Relaxed structures: ZrIn2

In ZrIn2, every In atom was replaced by Al, Cd, Sn or Tl. Each began in the structure of ZrIn2, and the atoms and the lattice relaxed within its symmetry.

ZrIn2 (I41/amd), relaxed in r2SCAN (VASP):
{"group": "I4_1/amd", "origin": 2, "cell": {"a": 4.407, "c": 27.409}, "sites": [["In", "8e", 0, 0.25, 0.1255], ["In", "8e", 0, 0.25, 0.287], ["Zr", "8e", 0, 0.25, 0.7979]]}

ZrIn2 (I41/amd), relaxed in PBEsol (VASP):
{"group": "I4_1/amd", "origin": 2, "cell": {"a": 4.364, "c": 27.168}, "sites": [["In", "8e", 0, 0.25, 0.1255], ["In", "8e", 0, 0.25, 0.2871], ["Zr", "8e", 0, 0.25, 0.7977]]}

ZrAl2 (I41/amd), relaxed in PBEsol (VASP):
{"group": "I4_1/amd", "origin": 2, "cell": {"a": 4.088, "c": 25.393}, "sites": [["Al", "8e", 0, 0.25, 0.1249], ["Al", "8e", 0, 0.25, 0.7891], ["Zr", "8e", 0, 0.25, 0.2983]]}

ZrCd2 (I41/amd), relaxed in PBEsol (VASP):
{"group": "I4_1/amd", "origin": 2, "cell": {"a": 4.32, "c": 26.52}, "sites": [["Cd", "8e", 0, 0.25, 0.1252], ["Cd", "8e", 0, 0.25, 0.7911], ["Zr", "8e", 0, 0.25, 0.2919]]}

ZrSn2 (I41/amd), relaxed in PBEsol (VASP):
{"group": "I4_1/amd", "origin": 2, "cell": {"a": 4.119, "c": 32.106}, "sites": [["Sn", "8e", 0, 0.25, 0.125], ["Sn", "8e", 0, 0.25, 0.7824], ["Zr", "8e", 0, 0.25, 0.3004]]}

ZrTl2 (I41/amd), relaxed in r2SCAN (VASP):
{"group": "I4_1/amd", "origin": 2, "cell": {"a": 4.469, "c": 28.357}, "sites": [["Tl", "8e", 0, 0.25, 0.1257], ["Tl", "8e", 0, 0.25, 0.2868], ["Zr", "8e", 0, 0.25, 0.7979]]}

ZrTl2 (I41/amd), relaxed in PBEsol (VASP):
{"group": "I4_1/amd", "origin": 2, "cell": {"a": 4.426, "c": 28.025}, "sites": [["Tl", "8e", 0, 0.25, 0.1257], ["Tl", "8e", 0, 0.25, 0.287], ["Zr", "8e", 0, 0.25, 0.7976]]}

ZrSn2 (I41/amd), held on the lattice of ZrIn2, relaxed in r2SCAN (VASP):
{"group": "I4_1/amd", "origin": 2, "cell": {"a": 4.407, "c": 27.409}, "sites": [["Sn", "8e", 0, 0.25, 0.125], ["Sn", "8e", 0, 0.25, 0.7861], ["Zr", "8e", 0, 0.25, 0.3016]]}

ZrSn2 (I41/amd), held on the lattice of ZrIn2, relaxed in PBEsol (VASP):
{"group": "I4_1/amd", "origin": 2, "cell": {"a": 4.364, "c": 27.168}, "sites": [["Sn", "8e", 0, 0.25, 0.125], ["Sn", "8e", 0, 0.25, 0.7863], ["Zr", "8e", 0, 0.25, 0.3011]]}
